Relaxed structures: HfFeAl5

In HfFeAl5, one Fe atom in 4 was replaced by Co, Zn or Mo. All runs used one cell of 28 atoms, in which the atoms and the lattice relaxed.

HfFeAl5 (P4/mmm), relaxed in HSE06:
{"group": "P4/mmm", "cell": {"a": 4.071, "c": 6.678}, "sites": [["Al", "1c", 0.5, 0.5, 0], ["Al", "4i", 0, 0.5, 0.3102], ["Fe", "1b", 0, 0, 0.5], ["Hf", "1a", 0, 0, 0]]}

HfFeAl5 (P4/mmm), relaxed in HSEsol:
{"group": "P4/mmm", "cell": {"a": 4.046, "c": 6.642}, "sites": [["Al", "1c", 0.5, 0.5, 0], ["Al", "4i", 0, 0.5, 0.31], ["Fe", "1b", 0, 0, 0.5], ["Hf", "1a", 0, 0, 0]]}

Co substituting for Fe in HfFeAl5 (P4/mmm), 1 in 4, relaxed in r2SCAN:
{"group": "I4/mmm", "cell": {"a": 8.166, "c": 13.3}, "sites": [["Al", "8f", 0.25, 0.25, 0.25], ["Al", "16n", 0, 0.2497, 0.0962], ["Al", "16n", 0, 0.2508, 0.4035], ["Co", "2b", 0, 0, 0.5], ["Fe", "2a", 0, 0, 0], ["Fe", "4c", 0, 0.5, 0], ["Hf", "4d", 0, 0.5, 0.25], ["Hf", "4e", 0, 0, 0.2504]]}

Co substituting for Fe in HfFeAl5 (P4/mmm), 1 in 4, relaxed in PBEsol:
{"group": "I4/mmm", "cell": {"a": 8.138, "c": 13.305}, "sites": [["Al", "8f", 0.25, 0.25, 0.25], ["Al", "16n", 0, 0.2498, 0.0965], ["Al", "16n", 0, 0.2507, 0.4032], ["Co", "2b", 0, 0, 0.5], ["Fe", "2a", 0, 0, 0], ["Fe", "4c", 0, 0.5, 0], ["Hf", "4d", 0, 0.5, 0.25], ["Hf", "4e", 0, 0, 0.2503]]}

Co substituting for Fe in HfFeAl5 (P4/mmm), 1 in 4, relaxed in HSE06:
{"group": "I4/mmm", "cell": {"a": 8.139, "c": 13.345}, "sites": [["Al", "8f", 0.25, 0.25, 0.25], ["Al", "16n", 0, 0.2496, 0.0952], ["Al", "16n", 0, 0.2514, 0.4044], ["Co", "2b", 0, 0, 0.5], ["Fe", "2a", 0, 0, 0], ["Fe", "4c", 0, 0.5, 0], ["Hf", "4d", 0, 0.5, 0.25], ["Hf", "4e", 0, 0, 0.2507]]}

Co substituting for Fe in HfFeAl5 (P4/mmm), 1 in 4, relaxed in HSEsol:
{"group": "I4/mmm", "cell": {"a": 8.088, "c": 13.273}, "sites": [["Al", "8f", 0.25, 0.25, 0.25], ["Al", "16n", 0, 0.2496, 0.0953], ["Al", "16n", 0, 0.2513, 0.4043], ["Co", "2b", 0, 0, 0.5], ["Fe", "2a", 0, 0, 0], ["Fe", "4c", 0, 0.5, 0], ["Hf", "4d", 0, 0.5, 0.25], ["Hf", "4e", 0, 0, 0.2506]]}

Zn substituting for Fe in HfFeAl5 (P4/mmm), 1 in 4, relaxed in r2SCAN:
{"group": "I4/mmm", "cell": {"a": 8.224, "c": 13.348}, "sites": [["Al", "8f", 0.25, 0.25, 0.25], ["Al", "16n", 0, 0.2489, 0.0967], ["Al", "16n", 0, 0.2596, 0.4001], ["Fe", "2a", 0, 0, 0], ["Fe", "4c", 0, 0.5, 0], ["Hf", "4d", 0, 0.5, 0.25], ["Hf", "4e", 0, 0, 0.2509], ["Zn", "2b", 0, 0, 0.5]]}

Zn substituting for Fe in HfFeAl5 (P4/mmm), 1 in 4, relaxed in PBEsol:
{"group": "I4/mmm", "cell": {"a": 8.201, "c": 13.341}, "sites": [["Al", "8f", 0.25, 0.25, 0.25], ["Al", "16n", 0, 0.249, 0.0969], ["Al", "16n", 0, 0.2592, 0.3998], ["Fe", "2a", 0, 0, 0], ["Fe", "4c", 0, 0.5, 0], ["Hf", "4d", 0, 0.5, 0.25], ["Hf", "4e", 0, 0, 0.2508], ["Zn", "2b", 0, 0, 0.5]]}

Zn substituting for Fe in HfFeAl5 (P4/mmm), 1 in 4, relaxed in HSE06:
{"group": "I4/mmm", "cell": {"a": 8.215, "c": 13.376}, "sites": [["Al", "8f", 0.25, 0.25, 0.25], ["Al", "16n", 0, 0.2484, 0.0958], ["Al", "16n", 0, 0.2613, 0.4008], ["Fe", "2a", 0, 0, 0], ["Fe", "4c", 0, 0.5, 0], ["Hf", "4d", 0, 0.5, 0.25], ["Hf", "4e", 0, 0, 0.2518], ["Zn", "2b", 0, 0, 0.5]]}

Zn substituting for Fe in HfFeAl5 (P4/mmm), 1 in 4, relaxed in HSEsol:
{"group": "I4/mmm", "cell": {"a": 8.163, "c": 13.302}, "sites": [["Al", "8f", 0.25, 0.25, 0.25], ["Al", "16n", 0, 0.2484, 0.0959], ["Al", "16n", 0, 0.2612, 0.4008], ["Fe", "2a", 0, 0, 0], ["Fe", "4c", 0, 0.5, 0], ["Hf", "4d", 0, 0.5, 0.25], ["Hf", "4e", 0, 0, 0.2516], ["Zn", "2b", 0, 0, 0.5]]}

Mo substituting for Fe in HfFeAl5 (P4/mmm), 1 in 4, relaxed in r2SCAN:
{"group": "I4/mmm", "cell": {"a": 8.277, "c": 13.338}, "sites": [["Al", "8f", 0.25, 0.25, 0.25], ["Al", "16n", 0, 0.2502, 0.0964], ["Al", "16n", 0, 0.2588, 0.401], ["Fe", "2a", 0, 0, 0], ["Fe", "4c", 0, 0.5, 0], ["Hf", "4d", 0, 0.5, 0.25], ["Hf", "4e", 0, 0, 0.2513], ["Mo", "2b", 0, 0, 0.5]]}

Mo substituting for Fe in HfFeAl5 (P4/mmm), 1 in 4, relaxed in PBEsol:
{"group": "I4/mmm", "cell": {"a": 8.239, "c": 13.36}, "sites": [["Al", "8f", 0.25, 0.25, 0.25], ["Al", "16n", 0, 0.2499, 0.0966], ["Al", "16n", 0, 0.2584, 0.4005], ["Fe", "2a", 0, 0, 0], ["Fe", "4c", 0, 0.5, 0], ["Hf", "4d", 0, 0.5, 0.25], ["Hf", "4e", 0, 0, 0.2511], ["Mo", "2b", 0, 0, 0.5]]}

Mo substituting for Fe in HfFeAl5 (P4/mmm), 1 in 4, relaxed in HSE06:
{"group": "I4/mmm", "cell": {"a": 8.258, "c": 13.371}, "sites": [["Al", "8f", 0.25, 0.25, 0.25], ["Al", "16n", 0, 0.2503, 0.0953], ["Al", "16n", 0, 0.2594, 0.4022], ["Fe", "2a", 0, 0, 0], ["Fe", "4c", 0, 0.5, 0], ["Hf", "4d", 0, 0.5, 0.25], ["Hf", "4e", 0, 0, 0.2517], ["Mo", "2b", 0, 0, 0.5]]}

Mo substituting for Fe in HfFeAl5 (P4/mmm), 1 in 4, relaxed in HSEsol:
{"group": "I4/mmm", "cell": {"a": 8.205, "c": 13.305}, "sites": [["Al", "8f", 0.25, 0.25, 0.25], ["Al", "16n", 0, 0.2502, 0.0954], ["Al", "16n", 0, 0.2595, 0.402], ["Fe", "2a", 0, 0, 0], ["Fe", "4c", 0, 0.5, 0], ["Hf", "4d", 0, 0.5, 0.25], ["Hf", "4e", 0, 0, 0.2517], ["Mo", "2b", 0, 0, 0.5]]}
